Hexagonal NdNi3Ga2 from first principles

The starting structure is Materials Project mp-1220258.

VASP relaxed the atoms and the lattice in PBE, with PBE PAW potentials (Ni_pv, Ga_d, Nd_3), a 520 eV cutoff, Gaussian smearing of 0.1 eV and 4×4×7 k-points along the computed cell's own vectors. The spins are collinear and spin–orbit coupling is left out, so no moment has an orbital part. An atom's moment is the part within a sphere round it, so the atoms' moments needn't add up to the cell's.

Computing times, on virtual CPUs of a shared Intel Xeon server
Method | k-points | Work | Runs | Total CPU time
PBE (VASP) | 4×4×7 | 1 cell of 18 atoms, relaxed | 4 | 3.7 h
A total includes any relaxation, mostly from another method's geometry, and further runs for band edges, spin states, other properties or references, whose cells and meshes can differ.

The 4f electrons of Nd are frozen in the core, as in Nd³⁺, so no computed moment includes theirs. By Hund's rules the free ion has 3.27 μB, from spin and orbit together, and a crystal's field can lower that. The PBE formation energy is against the pure elements, each relaxed by the same method, and has no fitted corrections. In a test on known compounds, such values lay typically 0.05 eV per atom from measured enthalpies, and over 0.18 in one case of ten. It doesn't show whether the crystal is stable against other compounds.

The crystal is hexagonal, P-62m (No. 189), with a = 8.894 Å, c = 4.116 Å. These and the sites are of the conventional cell, and the computed one has 18 atoms.

Element | Site | Position | Spin moment in PBE, without the 4f electrons of Nd (μB)
Ni | 6j | 0.2036, 0.3732, 0 | 0.00
Ni | 3g | 0, 0.2887, 1/2 | 0.00
Ga | 3f | 0, 0.4746, 0 | 0.00
Ga | 3g | 0, 0.7267, 1/2 | 0.00
Nd | 2d | 1/3, 2/3, 1/2 | 0.00
Nd | 1a | 0, 0, 0 | 0.00

Property | Method and value
Net spin moment of the 18-atom cell, without the 4f electrons of Nd | PBE gives 0.00 μB
Formation energy | PBE gives −0.520 eV/atom
Volume | PBE gives 15.67 Å³ per atom

In PBE the state given has no atom with a moment of 0.1 μB or more, and no gap or one of under 0.1 eV. Its spins started with sizes of 1.5 μB on Ni. The crystal was first relaxed from a start with parallel spins, and two other patterns of signs were then tried at that geometry. Both ended with much the same moments as the first. An order that wasn't tried may lie lower. The relaxation kept the symmetry of the atoms and their starting spins. Any distortions of under 0.02 Å were then averaged out.